Relaxed structures: GaAlAsP

Hydrostatic pressure was applied to GaAlAsP. The atoms and the lattice relaxed at each pressure.

GaAlAsP (Pmm2), relaxed in PBEsol (VASP):
{"group": "Pmm2", "cell": {"a": 3.932, "b": 3.935, "c": 5.56}, "sites": [["Al", "1d", 0.5, 0.5, 0.4909], ["As", "1b", 0, 0.5, 0.7503], ["Ga", "1a", 0, 0, 0.0088], ["P", "1c", 0.5, 0, 0.25]]}

GaAlAsP (Pmm2), at 1.5 GPa, relaxed in PBEsol (VASP):
{"group": "Pmm2", "cell": {"a": 3.908, "b": 3.911, "c": 5.525}, "sites": [["Al", "1d", 0.5, 0.5, 0.4908], ["As", "1b", 0, 0.5, 0.7503], ["Ga", "1a", 0, 0, 0.0089], ["P", "1c", 0.5, 0, 0.2499]]}

GaAlAsP (Pmm2), at 3 GPa, relaxed in PBEsol (VASP):
{"group": "Pmm2", "cell": {"a": 3.886, "b": 3.889, "c": 5.493}, "sites": [["Al", "1d", 0.5, 0.5, 0.4907], ["As", "1b", 0, 0.5, 0.7504], ["Ga", "1a", 0, 0, 0.009], ["P", "1c", 0.5, 0, 0.2499]]}

GaAlAsP (Pmm2), at 4.5 GPa, relaxed in PBEsol (VASP):
{"group": "Pmm2", "cell": {"a": 3.865, "b": 3.869, "c": 5.464}, "sites": [["Al", "1d", 0.5, 0.5, 0.4907], ["As", "1b", 0, 0.5, 0.7504], ["Ga", "1a", 0, 0, 0.0091], ["P", "1c", 0.5, 0, 0.2498]]}
